Relaxed structures: HfSnO4

A uniaxial stress strained HfSnO4 along [001]. Positive strain is tensile. Indices refer to the conventional cell of the ordered crystal (Cmmm). On the tetragonal axes of the simpler crystal in which Sn and Hf aren't told apart, [001] is of the type <001>. The atoms and the rest of the lattice relaxed, so that the only stress is the imposed one.

HfSnO4 (Cmmm), -2.4% uniaxial strain along [001], relaxed in PBEsol (VASP):
{"group": "Cmmm", "cell": {"a": 6.838, "b": 6.87, "c": 3.118}, "sites": [["Hf", "2c", 0, 0.5, 0.5], ["O", "4g", 0.1954, 0.5, 0], ["O", "4j", 0, 0.1964, 0.5], ["Sn", "2a", 0, 0, 0]]}

HfSnO4 (Cmmm), -1.2% uniaxial strain along [001], relaxed in PBEsol (VASP):
{"group": "Cmmm", "cell": {"a": 6.806, "b": 6.847, "c": 3.156}, "sites": [["Hf", "2c", 0, 0.5, 0.5], ["O", "4g", 0.1947, 0.5, 0], ["O", "4j", 0, 0.1958, 0.5], ["Sn", "2a", 0, 0, 0]]}

HfSnO4 (Cmmm), +1.2% uniaxial strain along [001], relaxed in PBEsol (VASP):
{"group": "Cmmm", "cell": {"a": 6.742, "b": 6.803, "c": 3.233}, "sites": [["Hf", "2c", 0, 0.5, 0.5], ["O", "4g", 0.1933, 0.5, 0], ["O", "4j", 0, 0.1948, 0.5], ["Sn", "2a", 0, 0, 0]]}

HfSnO4 (Cmmm), +2.4% uniaxial strain along [001], relaxed in PBEsol (VASP):
{"group": "Cmmm", "cell": {"a": 6.71, "b": 6.781, "c": 3.271}, "sites": [["Hf", "2c", 0, 0.5, 0.5], ["O", "4g", 0.1926, 0.5, 0], ["O", "4j", 0, 0.1943, 0.5], ["Sn", "2a", 0, 0, 0]]}

HfSnO4 (Cmmm), +2.4% uniaxial strain along [001], other dimensions held, relaxed in PBEsol (VASP):
{"group": "Cmmm", "cell": {"a": 6.774, "b": 6.825, "c": 3.271}, "sites": [["Hf", "2c", 0, 0.5, 0.5], ["O", "4g", 0.1924, 0.5, 0], ["O", "4j", 0, 0.1944, 0.5], ["Sn", "2a", 0, 0, 0]]}
